Relaxed structures: BiSb

A uniaxial stress strained BiSb along [0001]. Positive strain is tensile. The atoms and the rest of the lattice relaxed, so that the only stress is the imposed one.

BiSb (R3m), relaxed in LDA (GPAW):
{"group": "R3m", "cell": {"a": 4.395, "c": 11.235}, "sites": [["Bi", "3a", 0, 0, 0.2359], ["Sb", "3a", 0, 0, 0.7641]]}

BiSb (R3m), +1.5% uniaxial strain along [0001], relaxed in LDA (GPAW):
{"group": "R3m", "cell": {"a": 4.379, "c": 11.402}, "sites": [["Bi", "3a", 0, 0, 0.2354], ["Sb", "3a", 0, 0, 0.7646]]}

BiSb (R3m), +3% uniaxial strain along [0001], relaxed in LDA (GPAW):
{"group": "R3m", "cell": {"a": 4.363, "c": 11.571}, "sites": [["Bi", "3a", 0, 0, 0.2348], ["Sb", "3a", 0, 0, 0.7652]]}

BiSb (R3m), +4.5% uniaxial strain along [0001], relaxed in LDA (GPAW):
{"group": "R3m", "cell": {"a": 4.349, "c": 11.739}, "sites": [["Bi", "3a", 0, 0, 0.2342], ["Sb", "3a", 0, 0, 0.7658]]}

BiSb (R3m), +4.5% uniaxial strain along [0001], other dimensions held, relaxed in LDA (GPAW):
{"group": "R3m", "cell": {"a": 4.395, "c": 11.739}, "sites": [["Bi", "3a", 0, 0, 0.2334], ["Sb", "3a", 0, 0, 0.7666]]}
